Relaxed structures: NiCuAl

In NiCuAl at 4.5 GPa, every Al atom was replaced by Ag or Sn. Each began in the structure of NiCuAl, and the atoms and the lattice relaxed at 4.5 GPa within its symmetry.

NiCuAl (Imma), at 4.5 GPa, relaxed in HISS:
{"group": "Imma", "cell": {"a": 4.52, "b": 4.877, "c": 6.559}, "sites": [["Al", "4e", 0, 0.25, 0.1288], ["Cu", "4d", 0.25, 0.25, 0.75], ["Ni", "4b", 0, 0, 0.5]]}

NiCuAg (Imma), at 4.5 GPa, relaxed in r2SCAN:
{"group": "Imma", "cell": {"a": 4.714, "b": 4.787, "c": 6.758}, "sites": [["Ag", "4e", 0, 0.25, 0.3766], ["Cu", "4a", 0, 0, 0], ["Ni", "4d", 0.25, 0.25, 0.75]]}

NiCuAg (Imma), at 4.5 GPa, relaxed in PBEsol:
{"group": "Imma", "cell": {"a": 4.695, "b": 4.757, "c": 6.715}, "sites": [["Ag", "4e", 0, 0.25, 0.3765], ["Cu", "4a", 0, 0, 0], ["Ni", "4d", 0.25, 0.25, 0.75]]}

NiCuAg (Imma), at 4.5 GPa, relaxed in HSE06:
{"group": "Imma", "cell": {"a": 4.76, "b": 4.823, "c": 6.771}, "sites": [["Ag", "4e", 0, 0.25, 0.1224], ["Cu", "4b", 0, 0, 0.5], ["Ni", "4d", 0.25, 0.25, 0.75]]}

NiCuAg (Imma), at 4.5 GPa, relaxed in HISS:
{"group": "Imma", "cell": {"a": 4.764, "b": 4.813, "c": 6.752}, "sites": [["Ag", "4e", 0, 0.25, 0.3777], ["Cu", "4a", 0, 0, 0], ["Ni", "4d", 0.25, 0.25, 0.75]]}

NiCuSn (Imma), at 4.5 GPa, relaxed in r2SCAN:
{"group": "Imma", "cell": {"a": 4.765, "b": 4.975, "c": 7.057}, "sites": [["Cu", "4c", 0.25, 0.25, 0.25], ["Ni", "4b", 0, 0, 0.5], ["Sn", "4e", 0, 0.25, 0.8766]]}

NiCuSn (Imma), at 4.5 GPa, relaxed in HSE06:
{"group": "Imma", "cell": {"a": 4.679, "b": 5.005, "c": 7.225}, "sites": [["Cu", "4c", 0.25, 0.25, 0.25], ["Ni", "4b", 0, 0, 0.5], ["Sn", "4e", 0, 0.25, 0.8807]]}

NiCuSn (Imma), at 4.5 GPa, relaxed in HISS:
{"group": "Imma", "cell": {"a": 4.641, "b": 5.0, "c": 7.188}, "sites": [["Cu", "4c", 0.25, 0.25, 0.25], ["Ni", "4b", 0, 0, 0.5], ["Sn", "4e", 0, 0.25, 0.8815]]}
